Relaxed structures: TaVMoRu

In TaVMoRu, every Mo atom was replaced by Cr, Nb or W. Each began in the structure of TaVMoRu, and the atoms and the lattice relaxed within its symmetry.

TaVMoRu (P4mm), relaxed in optB88-vdW (VASP):
{"group": "P4mm", "cell": {"a": 3.122, "c": 6.248}, "sites": [["Mo", "1b", 0.5, 0.5, 0.2659], ["Ru", "1b", 0.5, 0.5, 0.7455], ["Ta", "1a", 0, 0, 0.9996], ["V", "1a", 0, 0, 0.495]]}

TaVMoRu (P4mm), relaxed in mBEEF (VASP):
{"group": "P4mm", "cell": {"a": 3.092, "c": 6.186}, "sites": [["Mo", "1b", 0.5, 0.5, 0.264], ["Ru", "1b", 0.5, 0.5, 0.7454], ["Ta", "1a", 0, 0, 0.9999], ["V", "1a", 0, 0, 0.4967]]}

TaVMoRu (P4mm), relaxed in HSEsol (our DFT code):
{"group": "P4mm", "cell": {"a": 3.076, "c": 6.171}, "sites": [["Mo", "1b", 0.5, 0.5, 0.2666], ["Ru", "1b", 0.5, 0.5, 0.7447], ["Ta", "1a", 0, 0, 0.9993], ["V", "1a", 0, 0, 0.4953]]}

TaVCrRu (P4mm), relaxed in PBEsol (our DFT code):
{"group": "P4mm", "cell": {"a": 3.008, "c": 6.065}, "sites": [["Cr", "1b", 0.5, 0.5, 0.2651], ["Ru", "1b", 0.5, 0.5, 0.7406], ["Ta", "1a", 0, 0, 0.0107], ["V", "1a", 0, 0, 0.4895]]}

TaVCrRu (P4mm), relaxed in optB88-vdW (VASP):
{"group": "P4mm", "cell": {"a": 3.038, "c": 6.122}, "sites": [["Cr", "1b", 0.5, 0.5, 0.2652], ["Ru", "1b", 0.5, 0.5, 0.7407], ["Ta", "1a", 0, 0, 0.0112], ["V", "1a", 0, 0, 0.4889]]}

TaVCrRu (P4mm), relaxed in mBEEF (VASP):
{"group": "P4mm", "cell": {"a": 3.013, "c": 6.046}, "sites": [["Cr", "1b", 0.5, 0.5, 0.2635], ["Ru", "1b", 0.5, 0.5, 0.7423], ["Ta", "1a", 0, 0, 0.0114], ["V", "1a", 0, 0, 0.4888]]}

TaVCrRu (P4mm), relaxed in HSE06 (our DFT code):
{"group": "P4mm", "cell": {"a": 3.017, "c": 6.072}, "sites": [["Cr", "1b", 0.5, 0.5, 0.2653], ["Ru", "1b", 0.5, 0.5, 0.7409], ["Ta", "1a", 0, 0, 0.0109], ["V", "1a", 0, 0, 0.4889]]}

TaVCrRu (P4mm), relaxed in HSEsol (our DFT code):
{"group": "P4mm", "cell": {"a": 2.995, "c": 6.03}, "sites": [["Cr", "1b", 0.5, 0.5, 0.2654], ["Ru", "1b", 0.5, 0.5, 0.7405], ["Ta", "1a", 0, 0, 0.0112], ["V", "1a", 0, 0, 0.4888]]}

TaVNbRu (P4mm), relaxed in PBEsol (our DFT code):
{"group": "P4mm", "cell": {"a": 3.119, "c": 6.319}, "sites": [["Nb", "1b", 0.5, 0.5, 0.2651], ["Ru", "1b", 0.5, 0.5, 0.7439], ["Ta", "1a", 0, 0, 0.9919], ["V", "1a", 0, 0, 0.5051]]}

TaVNbRu (P4mm), relaxed in optB88-vdW (VASP):
{"group": "P4mm", "cell": {"a": 3.154, "c": 6.387}, "sites": [["Nb", "1b", 0.5, 0.5, 0.2653], ["Ru", "1b", 0.5, 0.5, 0.7439], ["Ta", "1a", 0, 0, 0.9912], ["V", "1a", 0, 0, 0.5057]]}

TaVNbRu (P4mm), relaxed in mBEEF (VASP):
{"group": "P4mm", "cell": {"a": 3.117, "c": 6.325}, "sites": [["Nb", "1b", 0.5, 0.5, 0.2634], ["Ru", "1b", 0.5, 0.5, 0.7444], ["Ta", "1a", 0, 0, 0.9921], ["V", "1a", 0, 0, 0.5061]]}

TaVNbRu (P4mm), relaxed in HSE06 (our DFT code):
{"group": "P4mm", "cell": {"a": 3.12, "c": 6.389}, "sites": [["Nb", "1b", 0.5, 0.5, 0.2655], ["Ru", "1b", 0.5, 0.5, 0.7419], ["Ta", "1a", 0, 0, 0.9906], ["V", "1a", 0, 0, 0.508]]}

TaVNbRu (P4mm), relaxed in HSEsol (our DFT code):
{"group": "P4mm", "cell": {"a": 3.099, "c": 6.341}, "sites": [["Nb", "1b", 0.5, 0.5, 0.2656], ["Ru", "1b", 0.5, 0.5, 0.7418], ["Ta", "1a", 0, 0, 0.9908], ["V", "1a", 0, 0, 0.5078]]}

TaVWRu (P4mm), relaxed in PBEsol (our DFT code):
{"group": "P4mm", "cell": {"a": 3.096, "c": 6.212}, "sites": [["Ru", "1b", 0.5, 0.5, 0.745], ["Ta", "1a", 0, 0, 0.9979], ["V", "1a", 0, 0, 0.4972], ["W", "1b", 0.5, 0.5, 0.2659]]}

TaVWRu (P4mm), relaxed in optB88-vdW (VASP):
{"group": "P4mm", "cell": {"a": 3.127, "c": 6.269}, "sites": [["Ru", "1b", 0.5, 0.5, 0.7453], ["Ta", "1a", 0, 0, 0.9978], ["V", "1a", 0, 0, 0.4967], ["W", "1b", 0.5, 0.5, 0.2662]]}

TaVWRu (P4mm), relaxed in mBEEF (VASP):
{"group": "P4mm", "cell": {"a": 3.091, "c": 6.195}, "sites": [["Ru", "1b", 0.5, 0.5, 0.7449], ["Ta", "1a", 0, 0, 0.9987], ["V", "1a", 0, 0, 0.4979], ["W", "1b", 0.5, 0.5, 0.2645]]}

TaVWRu (P4mm), relaxed in HSE06 (our DFT code):
{"group": "P4mm", "cell": {"a": 3.102, "c": 6.244}, "sites": [["Ru", "1b", 0.5, 0.5, 0.7449], ["Ta", "1a", 0, 0, 0.9966], ["V", "1a", 0, 0, 0.4974], ["W", "1b", 0.5, 0.5, 0.267]]}

TaVWRu (P4mm), relaxed in HSEsol (our DFT code):
{"group": "P4mm", "cell": {"a": 3.081, "c": 6.203}, "sites": [["Ru", "1b", 0.5, 0.5, 0.7446], ["Ta", "1a", 0, 0, 0.9967], ["V", "1a", 0, 0, 0.4976], ["W", "1b", 0.5, 0.5, 0.2671]]}

TaVWRu (P4mm), relaxed in LDA (SIESTA):
{"group": "P4mm", "cell": {"a": 3.08, "c": 6.171}, "sites": [["Ru", "1b", 0.5, 0.5, 0.7451], ["Ta", "1a", 0, 0, 0.9981], ["V", "1a", 0, 0, 0.4973], ["W", "1b", 0.5, 0.5, 0.2655]]}

TaVNbRu (P4mm), held on the lattice of TaVMoRu, relaxed in r2SCAN (our DFT code):
{"group": "P4mm", "cell": {"a": 3.109, "c": 6.227}, "sites": [["Nb", "1b", 0.5, 0.5, 0.265], ["Ru", "1b", 0.5, 0.5, 0.7435], ["Ta", "1a", 0, 0, 0.9924], ["V", "1a", 0, 0, 0.5051]]}

TaVNbRu (P4mm), held on the lattice of TaVMoRu, relaxed in PBEsol (our DFT code):
{"group": "P4mm", "cell": {"a": 3.091, "c": 6.188}, "sites": [["Nb", "1b", 0.5, 0.5, 0.2653], ["Ru", "1b", 0.5, 0.5, 0.7436], ["Ta", "1a", 0, 0, 0.993], ["V", "1a", 0, 0, 0.5041]]}

TaVNbRu (P4mm), held on the lattice of TaVMoRu, relaxed in optB88-vdW (VASP):
{"group": "P4mm", "cell": {"a": 3.122, "c": 6.248}, "sites": [["Nb", "1b", 0.5, 0.5, 0.2655], ["Ru", "1b", 0.5, 0.5, 0.7434], ["Ta", "1a", 0, 0, 0.9923], ["V", "1a", 0, 0, 0.5048]]}

TaVNbRu (P4mm), held on the lattice of TaVMoRu, relaxed in mBEEF (VASP):
{"group": "P4mm", "cell": {"a": 3.092, "c": 6.186}, "sites": [["Nb", "1b", 0.5, 0.5, 0.2637], ["Ru", "1b", 0.5, 0.5, 0.7444], ["Ta", "1a", 0, 0, 0.9935], ["V", "1a", 0, 0, 0.5044]]}

TaVNbRu (P4mm), held on the lattice of TaVMoRu, relaxed in HSE06 (our DFT code):
{"group": "P4mm", "cell": {"a": 3.097, "c": 6.213}, "sites": [["Nb", "1b", 0.5, 0.5, 0.2655], ["Ru", "1b", 0.5, 0.5, 0.742], ["Ta", "1a", 0, 0, 0.9923], ["V", "1a", 0, 0, 0.5062]]}

TaVNbRu (P4mm), held on the lattice of TaVMoRu, relaxed in HSEsol (our DFT code):
{"group": "P4mm", "cell": {"a": 3.076, "c": 6.17}, "sites": [["Nb", "1b", 0.5, 0.5, 0.2656], ["Ru", "1b", 0.5, 0.5, 0.742], ["Ta", "1a", 0, 0, 0.9926], ["V", "1a", 0, 0, 0.5058]]}
